Al2B3P4As (R3m)

The starting structure is that of BP (F-43m), with 1/5 of the P replaced by As and 2/5 of the B replaced by Al in one ordered arrangement.

Structure relaxed by r2SCAN in the program VASP. Also run on that structure: the hybrid HSE06 (VASP). Relaxed separately: PBEsol (VASP).

Computing times, on virtual CPUs of a shared Intel Xeon server
Method | k-points | One run
r2SCAN (VASP) | 9×9×9 | 5.3 min on 1 CPU
PBEsol (VASP) | 9×9×9 | 2.5 min on 1 CPU
SCAN (VASP) | 9×9×9 | 11 min on 1 CPU
TASK (VASP) | 9×9×9 | 5.3 min on 1 CPU
r2SCAN0 (VASP) | 5×5×5 | 5.8 min on 16 CPUs
HSE06 (VASP) | 5×5×5 | 5.9 min on 16 CPUs
One run is the wall time to compute the 10-atom cell from scratch, at fixed geometry with those k-points, plus any analysis of its bands, orbitals and charges, which differs between methods.

The formation energy's elemental references include orthorhombic P.

data_Al2B3P4As
_symmetry_space_group_name_H-M 'R3m'
_symmetry_Int_Tables_number 160
_cell_length_a 3.492
_cell_length_b 3.492
_cell_length_c 43.866
_cell_angle_alpha 90
_cell_angle_beta 90
_cell_angle_gamma 120
loop_
_atom_site_label
_atom_site_fract_x
_atom_site_fract_y
_atom_site_fract_z
B1 0 0 0.0023
B2 0 0 0.3943
B3 0 0 0.6061
Al1 0 0 0.7954
Al2 0 0 0.2048
P1 0 0 0.0469
P2 0 0 0.4393
P3 0 0 0.8486
P4 0 0 0.2589
As1 0 0 0.6535

Al has 4 P at 2.25 to 2.37 Å.

Band gap (eV): r2SCAN gives 0.76, HSE06 gives 1.15, PBEsol gives 0.21
Formation energy (eV/atom): r2SCAN gives −0.284, PBEsol gives −0.186
Volume per atom (Å³): r2SCAN gives 15.44, PBEsol gives 15.31
Harmonic-mean electron mass (m_e): r2SCAN gives 0.399
Harmonic-mean hole mass (m_e): r2SCAN gives 0.40

In r2SCAN the gap is indirect; the valence edge is mainly P p. r2SCAN0 typically makes a semiconductor's gap 0.7 eV too wide. The hybrid r2SCAN0 in the program VASP disagrees on the band gap, giving 2.06 eV.

At 0 K, the machine-learned potential SevenNet-l3i5 finds no imaginary vibration in a supercell of 40 atoms.